SnC3Si8 (C222)

This crystal was derived from GeSi2 (I41/amd; itself made from Si by substitution) by replacing Ge by Sn, then replacing 75% of the Sn by C in an ordered pattern.

How was it computed?
PBEsol: plane-wave DFT (VASP), gave the structure
PET-OMat-S: machine-learned potential, relaxed for itself

Computing times, on virtual CPUs of a shared server
Method | k-points | One run
PBEsol (VASP) | 5×5×5 | 2 min on 1 CPU
PET-OMat-S | n/a | under 1 s on 1 CPU
One run is the wall time to compute the 12-atom cell from scratch, at fixed geometry with those k-points, plus any analysis of its bands, orbitals and charges, which differs between methods.

The density of states is a broadened average over interpolated bands, and can be 20% or more from the value at the Fermi level itself. The formation energy's elemental references include diamond-cubic C.

Where are the atoms?
data_SnC3Si8
_symmetry_space_group_name_H-M 'C222'
_symmetry_Int_Tables_number 21
_cell_length_a 4.985
_cell_length_b 14.921
_cell_length_c 4.983
_cell_angle_alpha 90
_cell_angle_beta 90
_cell_angle_gamma 90
loop_
_atom_site_label
_atom_site_fract_x
_atom_site_fract_y
_atom_site_fract_z
Si1 0.2043 0.0856 0.2976
Si2 0 0.3147 0.5
Si3 0 0.1808 0
C1 0 0 0.5
Sn1 0 0.5 0
C2 0.25 0.75 0.225

What is known of its stability?
At 0 K, PET-OMat-S finds no imaginary vibration in a supercell of 48 atoms. In PBEsol it is unstable against its elements.

What does the calculation predict?
Method | Formation energy (eV/atom) | Volume per atom (Å³) | Bulk modulus (GPa) | Density of states within 0.4 eV of E_F (states/eV per atom)
PBEsol | 0.325 | 15.45 | n/a | 0.14
PET-OMat-S | 0.322 | 15.79 | 117 | n/a

It has no band gap in PBEsol.